Cs2KNi2F7 (I4/mmm)

The starting structure is that of K3Ni2F7 (I4/mmm), with the K on one of its sites replaced by Cs.

VASP relaxed the atoms and the lattice in PBE+U, with PBE PAW potentials (F, K_sv, Ni_pv, Cs_sv), a 520 eV cutoff, Gaussian smearing of 0.05 eV, U = 6.2 eV on Ni d and 4×4×4 k-points along the computed cell's own vectors. r2SCAN was run once at that geometry, with no U, from the same starting spins. The spins are collinear and spin–orbit coupling is left out, so no moment has an orbital part. An atom's moment is the part within a sphere round it, so the atoms' moments needn't add up to the cell's. In a test, such moments on V to Ni lay typically 0.2 to 0.4 μB from measured ordered moments. In a test, a search of spin orders like the one below ended with antiparallel spins for three in four known antiferromagnets, and with parallel ones for seven in eight ferromagnets.

Computing times, on virtual CPUs of a shared Intel Xeon server
Method | k-points | Work | Runs | Total CPU time
PBE+U (VASP) | 4×4×4 | 1 cell of 24 atoms, relaxed | 8 | 5.9 h
r2SCAN (VASP) | 4×4×4 | 1 cell of 24 atoms, fixed geometry | 1 | 2.4 h
A total includes any relaxation, mostly from another method's geometry, and further runs for band edges, spin states, other properties or references, whose cells and meshes can differ.

The PBE+U formation energy is against the pure elements, each relaxed by the same method but with no U on Ni. It includes the fitted corrections of Wang et al. (2021) that the Materials Project uses: −0.462 eV for each F and −2.541 eV for each Ni. In a test on known compounds, such values lay typically 0.05 eV per atom from measured enthalpies, and over 0.18 in one case of ten. It doesn't show whether the crystal is stable against other compounds.

The crystal is tetragonal (I4/mmm). Its 24-atom cell in POSCAR format:
Cs2KNi2F7
1.0
4.1758 4.1758 0
-4.1758 4.1758 0
-2.0879 2.0879 11.5154
F K Ni Cs
14 2 4 4
Direct
0 0 0
0.25 0.8361 0.8279
0.75 0.8361 0.8279
0.75 0.1639 0.1721
0.25 0.1639 0.1721
0.5 0.325 0.35
0.5 0.675 0.65
0.5 0.5 0
0.75 0.3361 0.8279
0.25 0.3361 0.8279
0.25 0.6639 0.1721
0.75 0.6639 0.1721
0 0.825 0.35
0 0.175 0.65
0.5 0 0
0 0.5 0
0.5 0.4127 0.1745
0.5 0.5873 0.8255
0 0.9127 0.1745
0 0.0873 0.8255
0.5 0.1832 0.6336
0.5 0.8168 0.3664
0 0.6832 0.6336
0 0.3168 0.3664

Spin moments in μB, in the same order of atoms:
PBE+U: 0.00 0.00 0.00 0.00 0.00 0.02 −0.02 0.00 0.00 0.00 0.00 0.00 −0.02 0.02 0.00 0.00 1.83 −1.83 −1.83 1.83 0.00 0.00 0.00 0.00
r2SCAN: 0.00 0.00 0.00 0.00 0.00 0.03 −0.03 0.00 0.00 0.00 0.00 0.00 −0.03 0.03 0.00 0.00 1.74 −1.74 −1.74 1.74 0.00 0.00 0.00 0.00

Property | Method and value
Net spin moment of the 24-atom cell | PBE+U gives 0.00 μB, r2SCAN gives 0.00 μB
Formation energy | PBE+U gives −2.689 eV/atom
Volume | PBE+U gives 16.73 Å³ per atom

In PBE+U the state given has antiparallel spins that cancel, and a gap at the computed k-points. Its spins started with sizes of 3 μB on Ni. The cell was doubled to hold this order. The crystal was first relaxed from a start with parallel spins, and two other patterns of signs were then tried at that geometry. The lower lay 33 meV per atom of Ni below the first state, so it was relaxed in its turn and is the one given. The first had parallel spins, with a net moment of 8.00 μB for this cell. An order that wasn't tried may lie lower. The relaxation kept the symmetry of the atoms and their starting spins. Any distortions of under 0.02 Å were then averaged out.